Relaxed structures: BiAlO3

In BiAlO3, one Al atom in 8 was replaced by Ti, Cd or Hg. All runs used one cell of 40 atoms, in which the atoms and the lattice relaxed.

BiAlO3 (P4mm), relaxed in r2SCAN:
{"group": "P4mm", "cell": {"a": 3.624, "c": 4.497}, "sites": [["Al", "1b", 0.5, 0.5, 0.5447], ["Bi", "1a", 0, 0, 0.9831], ["O", "1b", 0.5, 0.5, 0.1516], ["O", "2c", 0, 0.5, 0.6601]]}

BiAlO3 (P4mm), relaxed in r2SCAN+D3(BJ)-ATM:
{"group": "P4mm", "cell": {"a": 3.621, "c": 4.448}, "sites": [["Al", "1b", 0.5, 0.5, 0.5464], ["Bi", "1a", 0, 0, 0.9859], ["O", "1b", 0.5, 0.5, 0.1489], ["O", "2c", 0, 0.5, 0.6591]]}

Ti substituting for Al in BiAlO3 (P4mm), 1 in 8, spin-polarized, relaxed in r2SCAN:
{"group": "I4mm", "cell": {"a": 10.324, "c": 9.036}, "sites": [["Al", "2a", 0, 0, 0.5245], ["Al", "4b", 0, 0.5, 0.0212], ["Al", "8c", 0.2484, 0.2484, 0.5227], ["Bi", "8d", 0, 0.2499, 0.2428], ["Bi", "8d", 0, 0.2552, 0.7376], ["O", "2a", 0, 0, 0.3276], ["O", "2a", 0, 0, 0.8157], ["O", "4b", 0, 0.5, 0.3255], ["O", "8c", 0.125, 0.125, 0.581], ["O", "8c", 0.1294, 0.1294, 0.0853], ["O", "8c", 0.2497, 0.2497, 0.3274], ["O", "16e", 0.124, 0.3753, 0.5797], ["Ti", "2a", 0, 0, 0.0124]]}

Ti substituting for Al in BiAlO3 (P4mm), 1 in 8, spin-polarized, relaxed in PBEsol:
{"group": "I4mm", "cell": {"a": 10.34, "c": 8.889}, "sites": [["Al", "2a", 0, 0, 0.524], ["Al", "4b", 0, 0.5, 0.0229], ["Al", "8c", 0.2483, 0.2483, 0.5241], ["Bi", "8d", 0, 0.2511, 0.2468], ["Bi", "8d", 0, 0.2551, 0.7407], ["O", "2a", 0, 0, 0.3228], ["O", "2a", 0, 0, 0.8205], ["O", "4b", 0, 0.5, 0.3222], ["O", "8c", 0.1246, 0.1246, 0.5811], ["O", "8c", 0.1281, 0.1281, 0.0814], ["O", "8c", 0.2485, 0.2485, 0.3238], ["O", "16e", 0.1243, 0.3752, 0.5788], ["Ti", "2a", 0, 0, 0.0187]]}

Ti substituting for Al in BiAlO3 (P4mm), 1 in 8, spin-polarized, relaxed in r2SCAN+D3(BJ)-ATM:
{"group": "I4mm", "cell": {"a": 10.316, "c": 8.933}, "sites": [["Al", "2a", 0, 0, 0.5254], ["Al", "4b", 0, 0.5, 0.0221], ["Al", "8c", 0.2483, 0.2483, 0.5235], ["Bi", "8d", 0, 0.2498, 0.2443], ["Bi", "8d", 0, 0.2552, 0.7391], ["O", "2a", 0, 0, 0.3262], ["O", "2a", 0, 0, 0.8143], ["O", "4b", 0, 0.5, 0.3241], ["O", "8c", 0.125, 0.125, 0.5806], ["O", "8c", 0.1293, 0.1293, 0.0845], ["O", "8c", 0.2496, 0.2496, 0.326], ["O", "16e", 0.124, 0.3753, 0.5793], ["Ti", "2a", 0, 0, 0.0131]]}

Cd substituting for Al in BiAlO3 (P4mm), 1 in 8, spin-polarized, relaxed in r2SCAN:
{"group": "I4mm", "cell": {"a": 10.31, "c": 9.269}, "sites": [["Al", "2a", 0, 0, 0.5317], ["Al", "4b", 0, 0.5, 0.021], ["Al", "8c", 0.2499, 0.2499, 0.0227], ["Bi", "8d", 0, 0.249, 0.2414], ["Bi", "8d", 0, 0.2511, 0.7312], ["Cd", "2a", 0, 0, 0.9932], ["O", "2a", 0, 0, 0.3374], ["O", "2a", 0, 0, 0.7686], ["O", "4b", 0, 0.5, 0.3299], ["O", "8c", 0.1278, 0.1278, 0.5726], ["O", "8c", 0.1345, 0.1345, 0.1028], ["O", "8c", 0.2391, 0.2391, 0.833], ["O", "16e", 0.1234, 0.3761, 0.0814]]}

Cd substituting for Al in BiAlO3 (P4mm), 1 in 8, spin-polarized, relaxed in PBEsol:
{"group": "I4mm", "cell": {"a": 10.298, "c": 9.233}, "sites": [["Al", "2a", 0, 0, 0.5319], ["Al", "4b", 0, 0.5, 0.0213], ["Al", "8c", 0.2498, 0.2498, 0.023], ["Bi", "8d", 0, 0.249, 0.2432], ["Bi", "8d", 0, 0.2511, 0.7325], ["Cd", "2a", 0, 0, 0.9937], ["O", "2a", 0, 0, 0.336], ["O", "2a", 0, 0, 0.7689], ["O", "4b", 0, 0.5, 0.3281], ["O", "8c", 0.1277, 0.1277, 0.5723], ["O", "8c", 0.134, 0.134, 0.1029], ["O", "8c", 0.2389, 0.2389, 0.8313], ["O", "16e", 0.1234, 0.3758, 0.0811]]}

Cd substituting for Al in BiAlO3 (P4mm), 1 in 8, spin-polarized, relaxed in r2SCAN+D3(BJ)-ATM:
{"group": "I4mm", "cell": {"a": 10.294, "c": 9.197}, "sites": [["Al", "2a", 0, 0, 0.5327], ["Al", "4b", 0, 0.5, 0.0214], ["Al", "8c", 0.2499, 0.2499, 0.023], ["Bi", "8d", 0, 0.2487, 0.2428], ["Bi", "8d", 0, 0.2514, 0.732], ["Cd", "2a", 0, 0, 0.9932], ["O", "2a", 0, 0, 0.3368], ["O", "2a", 0, 0, 0.7674], ["O", "4b", 0, 0.5, 0.3289], ["O", "8c", 0.1279, 0.1279, 0.572], ["O", "8c", 0.1344, 0.1344, 0.1028], ["O", "8c", 0.2391, 0.2391, 0.832], ["O", "16e", 0.1234, 0.376, 0.0812]]}

Hg substituting for Al in BiAlO3 (P4mm), 1 in 8, spin-polarized, relaxed in r2SCAN:
{"group": "I4mm", "cell": {"a": 10.302, "c": 9.36}, "sites": [["Al", "2a", 0, 0, 0.5289], ["Al", "4b", 0, 0.5, 0.0203], ["Al", "8c", 0.2494, 0.2494, 0.0225], ["Bi", "8d", 0, 0.2493, 0.2423], ["Bi", "8d", 0, 0.2515, 0.7291], ["Hg", "2a", 0, 0, 0.9831], ["O", "2a", 0, 0, 0.3375], ["O", "2a", 0, 0, 0.762], ["O", "4b", 0, 0.5, 0.331], ["O", "8c", 0.128, 0.128, 0.571], ["O", "8c", 0.1352, 0.1352, 0.1078], ["O", "8c", 0.2369, 0.2369, 0.835], ["O", "16e", 0.1231, 0.3759, 0.0816]]}

Hg substituting for Al in BiAlO3 (P4mm), 1 in 8, spin-polarized, relaxed in PBEsol:
{"group": "I4mm", "cell": {"a": 10.288, "c": 9.324}, "sites": [["Al", "2a", 0, 0, 0.5289], ["Al", "4b", 0, 0.5, 0.0206], ["Al", "8c", 0.2493, 0.2493, 0.0227], ["Bi", "8d", 0, 0.2495, 0.2441], ["Bi", "8d", 0, 0.2513, 0.7305], ["Hg", "2a", 0, 0, 0.9841], ["O", "2a", 0, 0, 0.3361], ["O", "2a", 0, 0, 0.7624], ["O", "4b", 0, 0.5, 0.3293], ["O", "8c", 0.1279, 0.1279, 0.5707], ["O", "8c", 0.1346, 0.1346, 0.1077], ["O", "8c", 0.2369, 0.2369, 0.8331], ["O", "16e", 0.1231, 0.3756, 0.0814]]}

Hg substituting for Al in BiAlO3 (P4mm), 1 in 8, spin-polarized, relaxed in r2SCAN+D3(BJ)-ATM:
{"group": "I4mm", "cell": {"a": 10.284, "c": 9.292}, "sites": [["Al", "2a", 0, 0, 0.5297], ["Al", "4b", 0, 0.5, 0.0207], ["Al", "8c", 0.2494, 0.2494, 0.0228], ["Bi", "8d", 0, 0.2491, 0.2437], ["Bi", "8d", 0, 0.2517, 0.7299], ["Hg", "2a", 0, 0, 0.9832], ["O", "2a", 0, 0, 0.3369], ["O", "2a", 0, 0, 0.7609], ["O", "4b", 0, 0.5, 0.3301], ["O", "8c", 0.1281, 0.1281, 0.5704], ["O", "8c", 0.135, 0.135, 0.1079], ["O", "8c", 0.2368, 0.2368, 0.8341], ["O", "16e", 0.1231, 0.3758, 0.0814]]}
